Relaxed structures: TaMo3Ge4Si4

The amount of Ga in TaMo3Ge4Si4 was varied, by putting it in place of one Si atom (next to 3 Ge, 3 Mo, 2 Si and 1 Ta) in cells of 48, 24 and 12 atoms. In each cell the atoms and the lattice relaxed.

TaMo3Ge4Si4 (Pm), relaxed in OFR2 (VASP):
{"group": "Pm", "cell": {"a": 6.239, "b": 3.38, "c": 8.567, "beta": 90.0}, "sites": [["Ge", "1a", 0.8714, 0, 0.0383], ["Ge", "1a", 0.9264, 0, 0.627], ["Ge", "1b", 0.5654, 0.5, 0.1272], ["Ge", "1b", 0.6297, 0.5, 0.5363], ["Mo", "1a", 0.2472, 0, 0.1737], ["Mo", "1a", 0.7545, 0, 0.3257], ["Mo", "1b", 0.7467, 0.5, 0.8287], ["Si", "1a", 0.3634, 0, 0.4535], ["Si", "1a", 0.4292, 0, 0.8787], ["Si", "1b", 0.0718, 0.5, 0.3735], ["Si", "1b", 0.1404, 0.5, 0.9621], ["Ta", "1b", 0.2539, 0.5, 0.675]]}

TaMo3Ge4Si4 (Pm), relaxed in r2SCAN+D3(BJ)-ATM (our DFT code):
{"group": "Pm", "cell": {"a": 6.228, "b": 3.375, "c": 8.566, "beta": 90.01}, "sites": [["Ge", "1a", 0.8718, 0, 0.9623], ["Ge", "1a", 0.9264, 0, 0.3743], ["Ge", "1b", 0.5658, 0.5, 0.8738], ["Ge", "1b", 0.6291, 0.5, 0.464], ["Mo", "1a", 0.2472, 0, 0.8257], ["Mo", "1a", 0.7541, 0, 0.6747], ["Mo", "1b", 0.7471, 0.5, 0.1717], ["Si", "1a", 0.3624, 0, 0.546], ["Si", "1a", 0.4294, 0, 0.1204], ["Si", "1b", 0.0714, 0.5, 0.6253], ["Si", "1b", 0.1413, 0.5, 0.0374], ["Ta", "1b", 0.254, 0.5, 0.3244]]}

TaMo3Ge4Si4 (Pm), relaxed in vdW-DF-cx (SIESTA):
{"group": "Pm", "cell": {"a": 6.282, "b": 3.396, "c": 8.617, "beta": 90.01}, "sites": [["Ge", "1a", 0.871, 0, 0.9616], ["Ge", "1a", 0.9286, 0, 0.372], ["Ge", "1b", 0.5644, 0.5, 0.8718], ["Ge", "1b", 0.6298, 0.5, 0.4634], ["Mo", "1a", 0.2465, 0, 0.8258], ["Mo", "1a", 0.7545, 0, 0.6744], ["Mo", "1b", 0.7465, 0.5, 0.1716], ["Si", "1a", 0.3616, 0, 0.5466], ["Si", "1a", 0.4311, 0, 0.1226], ["Si", "1b", 0.0697, 0.5, 0.6269], ["Si", "1b", 0.142, 0.5, 0.0384], ["Ta", "1b", 0.2544, 0.5, 0.3248]]}

Ga substituting for Si (next to 3 Ge, 3 Mo, 2 Si and 1 Ta) in TaMo3Ge4Si4 (Pm), 6.25% Ga, relaxed in r2SCAN (our DFT code):
48
Lattice="-6.2566 6.7727 -0.002 -6.2566 -6.7727 -0.002 6.2591 0 8.618" pbc="T T T"
Ga -5.373 -5.08 0.348
Si -5.375 -1.7 0.319
Si -5.379 1.693 0.321
Si -5.375 5.087 0.319
Si -3.563 -3.383 1.046
Si -9.82 -0.003 1.044
Si -3.581 -0.002 1.033
Si -3.581 3.389 1.033
Mo -7.839 -1.693 1.477
Mo -1.582 -1.693 1.479
Mo -7.831 1.693 1.478
Mo -1.634 1.693 1.482
Ta -4.645 -5.08 2.839
Ta -4.667 -1.695 2.793
Ta -4.669 1.693 2.791
Ta -4.667 5.082 2.793
Ge -6.724 -3.404 3.205
Ge -6.724 -0.001 3.22
Ge -0.467 0.017 3.207
Ge -6.724 3.388 3.22
Ge -2.308 -5.08 4.003
Ge -2.315 -1.689 3.994
Ge -2.325 1.693 3.998
Ge -2.315 5.076 3.994
Si -3.978 -3.383 4.716
Si -3.986 -0.003 4.703
Si 2.278 -0.003 4.718
Si -3.986 3.39 4.703
Si -5.798 -1.701 5.384
Si 0.458 -1.686 5.386
Si -5.79 1.693 5.408
Si 0.458 1.693 5.388
Mo -1.537 -3.383 5.811
Mo -7.793 -0.003 5.809
Mo -1.542 0.002 5.81
Mo -1.542 3.385 5.81
Mo 1.554 -3.348 7.086
Mo -4.703 -0.038 7.084
Mo 1.544 0.001 7.117
Mo 1.544 3.385 7.117
Ge -2.703 -1.7 7.527
Ge 3.554 -1.686 7.528
Ge -2.736 1.693 7.525
Ge 3.546 1.693 7.532
Ge -0.799 -3.39 8.285
Ge -0.803 0.002 8.285
Ge 5.458 0.004 8.287
Ge -0.803 3.384 8.285

Ga substituting for Si (next to 3 Ge, 3 Mo, 2 Si and 1 Ta) in TaMo3Ge4Si4 (Pm), 6.25% Ga, relaxed in PBEsol (our DFT code):
48
Lattice="-6.2317 6.7302 -0.0012 -6.2317 -6.7302 -0.0012 6.233 0 8.5921" pbc="T T T"
Si -5.354 -1.689 0.324
Si -5.358 1.683 0.326
Si -5.354 5.055 0.324
Ga -5.355 -5.048 0.354
Si -3.539 -3.364 1.048
Si -9.771 -0.001 1.047
Si -3.556 -0.003 1.035
Si -3.556 3.368 1.035
Mo -7.806 -1.683 1.478
Mo -1.574 -1.682 1.479
Mo -7.797 1.683 1.479
Mo -1.625 1.683 1.482
Ta -4.622 -5.048 2.828
Ta -4.645 -1.685 2.785
Ta -4.647 1.683 2.782
Ta -4.645 5.05 2.785
Ge -6.683 -3.382 3.19
Ge -6.684 -0.001 3.206
Ge -0.452 0.017 3.191
Ge -6.684 3.367 3.206
Ge -2.291 -5.048 3.988
Ge -2.299 -1.678 3.979
Ge -2.31 1.683 3.984
Ge -2.299 5.043 3.979
Si -3.963 -3.361 4.707
Si -3.971 -0.003 4.694
Si 2.269 -0.004 4.708
Si -3.971 3.369 4.694
Si -5.789 -1.691 5.373
Si 0.443 -1.674 5.375
Si -5.78 1.683 5.398
Si 0.444 1.683 5.375
Mo -1.533 -3.362 5.798
Mo -7.765 -0.003 5.797
Mo -1.539 0.002 5.797
Mo -1.539 3.363 5.797
Mo 1.541 -3.328 7.064
Mo -4.691 -0.037 7.063
Mo 1.531 0.001 7.094
Mo 1.531 3.364 7.094
Ge -2.704 -1.689 7.495
Ge 3.527 -1.676 7.497
Ge -2.737 1.683 7.494
Ge 3.521 1.683 7.501
Ge -0.802 -3.37 8.257
Ge -0.807 0.002 8.257
Ge 5.43 0.005 8.258
Ge -0.807 3.363 8.257

Ga substituting for Si (next to 3 Ge, 3 Mo, 2 Si and 1 Ta) in TaMo3Ge4Si4 (Pm), 6.25% Ga, relaxed in HSE06 (our DFT code):
48
Lattice="-6.2451 6.7399 -0.0005 -6.2451 -6.7399 -0.0005 6.2455 0 8.5823" pbc="T T T"
Ga -5.361 -5.055 0.346
Si -5.364 -1.692 0.314
Si -5.367 1.685 0.317
Si -5.364 5.062 0.314
Si -3.537 -3.367 1.042
Si -9.782 -0.003 1.042
Si -3.556 -0.003 1.028
Si -3.556 3.373 1.028
Mo -7.823 -1.685 1.473
Mo -1.578 -1.685 1.473
Mo -7.813 1.685 1.474
Mo -1.629 1.685 1.475
Ta -4.631 -5.055 2.829
Ta -4.654 -1.687 2.781
Ta -4.656 1.685 2.778
Ta -4.654 5.057 2.781
Ge -6.713 -3.388 3.186
Ge -6.714 -0.001 3.203
Ge -0.468 0.018 3.187
Ge -6.714 3.371 3.203
Ge -2.299 -5.055 3.99
Ge -2.306 -1.68 3.981
Ge -2.317 1.685 3.985
Ge -2.306 5.05 3.981
Si -3.97 -3.366 4.708
Si -3.98 -0.004 4.694
Si 2.275 -0.004 4.709
Si -3.98 3.374 4.694
Si -5.804 -1.694 5.376
Si 0.441 -1.676 5.377
Si -5.796 1.685 5.402
Si 0.441 1.685 5.378
Mo -1.537 -3.366 5.791
Mo -7.782 -0.004 5.79
Mo -1.542 0.002 5.79
Mo -1.542 3.368 5.79
Mo 1.547 -3.332 7.058
Mo -4.698 -0.038 7.057
Mo 1.537 0.002 7.089
Mo 1.537 3.368 7.089
Ge -2.71 -1.691 7.485
Ge 3.535 -1.679 7.485
Ge -2.743 1.685 7.483
Ge 3.528 1.685 7.49
Ge -0.804 -3.373 8.251
Ge -0.807 0.002 8.251
Ge 5.441 0.003 8.251
Ge -0.807 3.368 8.251

Ga substituting for Si (next to 3 Ge, 3 Mo, 2 Si and 1 Ta) in TaMo3Ge4Si4 (Pm), 12.5% Ga, relaxed in r2SCAN (our DFT code):
24
Lattice="0 -6.7684 0 6.2661 -3.3842 0.0058 0.0077 3.3842 8.642" pbc="T T T"
Si 0.882 -1.692 0.324
Ga 0.873 -5.076 0.351
Si 2.687 -6.77 1.045
Si 2.687 -3.382 1.045
Mo 4.634 -8.461 1.494
Mo 4.683 -5.076 1.492
Ta 1.613 -5.076 2.844
Ta 1.597 -1.692 2.807
Ge 5.797 -6.782 3.223
Ge 5.797 -3.37 3.223
Ge 3.962 -5.076 4.014
Ge 3.944 -1.692 4.016
Si 2.287 -3.386 4.733
Si 2.287 0.002 4.733
Si 0.475 -1.692 5.423
Si 0.472 1.692 5.399
Mo 4.728 -6.772 5.832
Mo 4.728 -3.381 5.832
Mo 1.556 -3.416 7.109
Mo 1.556 0.032 7.109
Ge 3.566 -5.076 7.552
Ge 3.54 -1.692 7.554
Ge 5.467 -3.379 8.308
Ge 5.467 -0.005 8.308

Ga substituting for Si (next to 3 Ge, 3 Mo, 2 Si and 1 Ta) in TaMo3Ge4Si4 (Pm), 12.5% Ga, relaxed in PBEsol (our DFT code):
24
Lattice="0 -6.7239 0 6.2424 -3.362 0.005 0.0066 3.362 8.6165" pbc="T T T"
Si 0.879 -1.681 0.329
Ga 0.867 -5.043 0.356
Si 2.688 -6.724 1.046
Si 2.688 -3.362 1.046
Mo 4.62 -8.405 1.493
Mo 4.668 -5.043 1.49
Ta 1.611 -5.043 2.833
Ta 1.593 -1.681 2.798
Ge 5.79 -6.737 3.207
Ge 5.79 -3.349 3.207
Ge 3.954 -5.043 3.999
Ge 3.936 -1.681 4
Si 2.277 -3.364 4.722
Si 2.277 0.002 4.722
Si 0.459 -1.681 5.411
Si 0.456 1.681 5.386
Mo 4.707 -6.727 5.818
Mo 4.707 -3.358 5.818
Mo 1.544 -3.393 7.087
Mo 1.544 0.031 7.087
Ge 3.54 -5.043 7.521
Ge 3.514 -1.681 7.521
Ge 5.44 -3.357 8.28
Ge 5.44 -0.005 8.28

Ga substituting for Si (next to 3 Ge, 3 Mo, 2 Si and 1 Ta) in TaMo3Ge4Si4 (Pm), 12.5% Ga, relaxed in HSE06 (our DFT code):
24
Lattice="0 -6.7374 0 6.2541 -3.3687 0.0038 0.0049 3.3687 8.6084" pbc="T T T"
Ga 0.874 -5.053 0.346
Si 0.883 -1.684 0.316
Si 2.703 -6.738 1.039
Si 2.703 -3.368 1.039
Mo 4.627 -8.422 1.486
Mo 4.677 -5.053 1.485
Ta 1.614 -5.053 2.833
Ta 1.597 -1.684 2.793
Ge 5.782 -6.752 3.202
Ge 5.782 -3.354 3.202
Ge 3.96 -5.053 4
Ge 3.94 -1.684 4.001
Si 2.283 -3.371 4.725
Si 2.283 0.003 4.725
Si 0.457 -1.684 5.414
Si 0.455 1.684 5.39
Mo 4.714 -6.741 5.81
Mo 4.714 -3.365 5.81
Mo 1.548 -3.4 7.082
Mo 1.548 0.031 7.082
Ge 3.547 -5.053 7.51
Ge 3.52 -1.684 7.509
Ge 5.449 -3.362 8.273
Ge 5.449 -0.007 8.273

Ga substituting for Si (next to 3 Ge, 3 Mo, 2 Si and 1 Ta) in TaMo3Ge4Si4 (Pm), 25% Ga, relaxed in r2SCAN (our DFT code):
12
Lattice="0 -3.3743 0 -6.2911 0 -0.0185 -0.0252 0 -8.7009" pbc="T T T"
Ga -5.446 -1.687 -8.353
Si -3.614 0 -7.661
Mo -1.663 -1.687 -7.203
Ta -4.684 -1.687 -5.847
Ge -0.491 0 -5.478
Ge -2.329 -1.687 -4.666
Si -4 0 -3.941
Si -5.815 -1.687 -3.267
Mo -1.56 0 -2.843
Mo -4.736 0 -1.59
Ge -2.74 -1.687 -1.109
Ge -0.82 0 -0.358

Ga substituting for Si (next to 3 Ge, 3 Mo, 2 Si and 1 Ta) in TaMo3Ge4Si4 (Pm), 25% Ga, relaxed in PBEsol (our DFT code):
12
Lattice="0 -3.3505 0 -6.2698 0 -0.0172 -0.0234 0 -8.6751" pbc="T T T"
Ga -5.428 -1.675 -8.322
Si -3.589 0 -7.634
Mo -1.652 -1.675 -7.177
Ta -4.664 -1.675 -5.831
Ge -0.472 0 -5.467
Ge -2.313 -1.675 -4.656
Si -3.986 0 -3.924
Si -5.811 -1.675 -3.254
Mo -1.555 0 -2.83
Mo -4.725 0 -1.584
Ge -2.742 -1.675 -1.115
Ge -0.823 0 -0.36

Ga substituting for Si (next to 3 Ge, 3 Mo, 2 Si and 1 Ta) in TaMo3Ge4Si4 (Pm), 25% Ga, relaxed in OFR2 (VASP):
12
Lattice="0 -3.3675 0 -6.2763 0 -0.0187 -0.0255 0 -8.6736" pbc="T T T"
Ga -5.438 -1.684 -8.324
Si -3.613 0 -7.632
Mo -1.662 -1.684 -7.184
Ta -4.676 -1.684 -5.826
Ge -0.488 0 -5.477
Ge -2.32 -1.684 -4.654
Si -3.987 0 -3.926
Si -5.802 -1.684 -3.248
Mo -1.553 0 -2.836
Mo -4.723 0 -1.578
Ge -2.733 -1.684 -1.112
Ge -0.816 0 -0.358

Ga substituting for Si (next to 3 Ge, 3 Mo, 2 Si and 1 Ta) in TaMo3Ge4Si4 (Pm), 25% Ga, relaxed in r2SCAN+D3(BJ)-ATM (our DFT code):
12
Lattice="0 -3.3601 0 -6.2719 0 -0.0183 -0.025 0 -8.6792" pbc="T T T"
Ga -5.43 -1.68 -8.332
Si -3.602 0 -7.647
Mo -1.657 -1.68 -7.183
Ta -4.669 -1.68 -5.835
Ge -0.487 0 -5.459
Ge -2.321 -1.68 -4.655
Si -3.988 0 -3.931
Si -5.799 -1.68 -3.262
Mo -1.555 0 -2.834
Mo -4.722 0 -1.586
Ge -2.732 -1.68 -1.103
Ge -0.818 0 -0.357

Ga substituting for Si (next to 3 Ge, 3 Mo, 2 Si and 1 Ta) in TaMo3Ge4Si4 (Pm), 25% Ga, relaxed in HSE06 (our DFT code):
12
Lattice="0 -3.3539 0 -6.2868 0 -0.0178 -0.0243 0 -8.6744" pbc="T T T"
Ga -5.442 -1.677 -8.327
Si -3.586 0 -7.643
Mo -1.659 -1.677 -7.181
Ta -4.673 -1.677 -5.828
Ge -0.491 0 -5.464
Ge -2.319 -1.677 -4.65
Si -3.991 0 -3.913
Si -5.825 -1.677 -3.247
Mo -1.562 0 -2.832
Mo -4.738 0 -1.586
Ge -2.751 -1.677 -1.121
Ge -0.828 0 -0.36

Ga substituting for Si (next to 3 Ge, 3 Mo, 2 Si and 1 Ta) in TaMo3Ge4Si4 (Pm), 25% Ga, relaxed in vdW-DF-cx (SIESTA):
12
Lattice="0 -3.3773 0 -6.329 0 -0.0225 -0.0308 0 -8.7361" pbc="T T T"
Ga -5.481 -1.689 -8.374
Si -3.63 0 -7.674
Mo -1.68 -1.689 -7.233
Ta -4.711 -1.689 -5.867
Ge -0.477 0 -5.525
Ge -2.338 -1.689 -4.694
Si -4.03 0 -3.953
Si -5.87 -1.689 -3.274
Mo -1.568 0 -2.858
Mo -4.771 0 -1.597
Ge -2.77 -1.689 -1.134
Ge -0.831 0 -0.368
